Hf2TiNi (P4/mmm)

The starting structure is a calculated one from the Alexandria database (agm001115656).

The geometry is from r2SCAN (our DFT code, 500 eV cutoff) under symmetry constraints. Single-point runs followed with the hybrid HSE06 (our DFT code). Values from PBEsol (our DFT code) and the machine-learned potential PET-OMat-S follow a separate relaxation.

Computing times, on virtual CPUs of a shared AMD EPYC server
Method | k-points | One run
r2SCAN (our DFT code) | 13×13×6 | 41 s on 1 CPU
r2SCAN (VASP) | 13×13×6 | not given
PBEsol (our DFT code) | 13×13×6 | 32 s on 1 CPU
TM (VASP) | 13×13×6 | not given
r2SCAN+rVV10 (our DFT code) | 13×13×6 | 73 s on 1 CPU
HSE06 (our DFT code) | 12×12×6 | 33 s on 8 CPUs
PET-OMat-S | n/a | under 1 s on 1 CPU
One run is the wall time to compute the 4-atom cell from scratch, at fixed geometry with those k-points, plus any analysis of its bands, orbitals and charges, which differs between methods.

The properties listed below are for a state with no moment on Ni. The Fermi velocity is from interpolated bands, which at times puts it 10 to 20% too low. HSE06 tends to make a metal's bands too wide and its moments too large, so a GGA is often nearer to measurement. The density of states is a broadened average over interpolated bands, and can be 20% or more from the value at the Fermi level itself.

The crystal is tetragonal (P4/mmm). Its primitive cell in extended XYZ format, in Å:
4
Lattice="3.1281 0 0 0 3.1281 0 0 0 7.1992" pbc="T T T"
Ti 1.564 1.564 0
Ni 1.564 1.564 3.6
Hf 0 0 1.98
Hf 0 0 5.22

Formation energy (eV/atom): r2SCAN gives −0.173, PBEsol gives −0.207, PET-OMat-S gives −0.206
Volume per atom (Å³): r2SCAN gives 17.61, PBEsol gives 17.14, PET-OMat-S gives 17.76
Bulk modulus (GPa): PBEsol gives 134, PET-OMat-S gives 121
Density of states at E_F (states/eV per atom): r2SCAN gives 1.07, HSE06 gives 0.84, PBEsol gives 1.03
Shear modulus (GPa): PBEsol gives 53, PET-OMat-S gives 41
Debye temperature from elasticity (K): PBEsol gives 281, PET-OMat-S gives 249
Highest phonon at Γ (cm⁻¹): PBEsol gives 237, PET-OMat-S gives 226
Mean Fermi velocity (10⁵ m/s): r2SCAN gives 2.7, HSE06 gives 3.2, PBEsol gives 2.8

It has no band gap in r2SCAN, and the states at the Fermi level are mainly Hf d and Ti d. It has none in HSE06 either.

At 0 K, PBEsol finds no imaginary vibration at the zone centre, though PET-OMat-S finds a vibration that is very soft or unstable.